Tetragonal WRh3Al2 from first principles

The starting structure is a calculated one from the Alexandria database (agm005787982).

Method
The geometry is from r2SCAN (our DFT code, 500 eV cutoff) under symmetry constraints. Single-point runs followed with the hybrid HSE06 (our DFT code). Values from PBEsol (our DFT code) and the machine-learned potential PET-OMat-S follow a separate relaxation.

Computing times, on virtual CPUs of a shared AMD EPYC server
Method | k-points | One run
r2SCAN (our DFT code) | 13×13×4 | 32 s on 1 CPU
r2SCAN (VASP) | 13×13×4 | not given
PBEsol (our DFT code) | 13×13×4 | 21 s on 1 CPU
r2SCAN+SOC (our DFT code) | 13×13×4 | 75 s on 1 CPU
r2SCAN-L (VASP) | 13×13×4 | not given
HSE06 (our DFT code) | 12×12×4 | 84 s on 6 CPUs
HSEsol (our DFT code) | 12×12×4 | 38 s on 6 CPUs
PET-OMat-S | n/a | under 1 s on 1 CPU
One run is the wall time to compute the 6-atom cell from scratch, at fixed geometry with those k-points, plus any analysis of its bands, orbitals and charges, which differs between methods.

HSE06 tends to make a metal's bands too wide and its moments too large, so a GGA is often nearer to measurement. The density of states is a broadened average over interpolated bands, and can be 20% or more from the value at the Fermi level itself.

Structure
The crystal is tetragonal (P4/mmm). Its primitive cell in fractional coordinates:
a, b, c = 2.865, 2.865, 9.967 Å; α, β, γ = 90°, 90°, 90°
Al 0 0 0.344
Al 0 0 0.656
Rh 0.5 0.5 0.5
Rh 0.5 0.5 0.1876
Rh 0.5 0.5 0.8124
W 0 0 0

Properties
Formation energy (eV/atom): r2SCAN gives −0.800, PBEsol gives −0.761, PET-OMat-S gives −0.751
Volume per atom (Å³): r2SCAN gives 13.64, PBEsol gives 13.53, PET-OMat-S gives 13.93
Bulk modulus (GPa): PBEsol gives 247, PET-OMat-S gives 225
Density of states at E_F (states/eV per atom): r2SCAN gives 0.29, HSE06 gives 0.18, PBEsol gives 0.33
Shear modulus (GPa): PBEsol gives 138, PET-OMat-S gives 127
Debye temperature from elasticity (K): PBEsol gives 488, PET-OMat-S gives 471
Highest phonon at Γ (cm⁻¹): PBEsol gives 386, PET-OMat-S gives 368

It has no band gap in r2SCAN, and the states at the Fermi level are mainly Rh d and W d. It has none in HSE06 or HSEsol either.

Stability
At 0 K, PBEsol finds no imaginary vibration at the zone centre.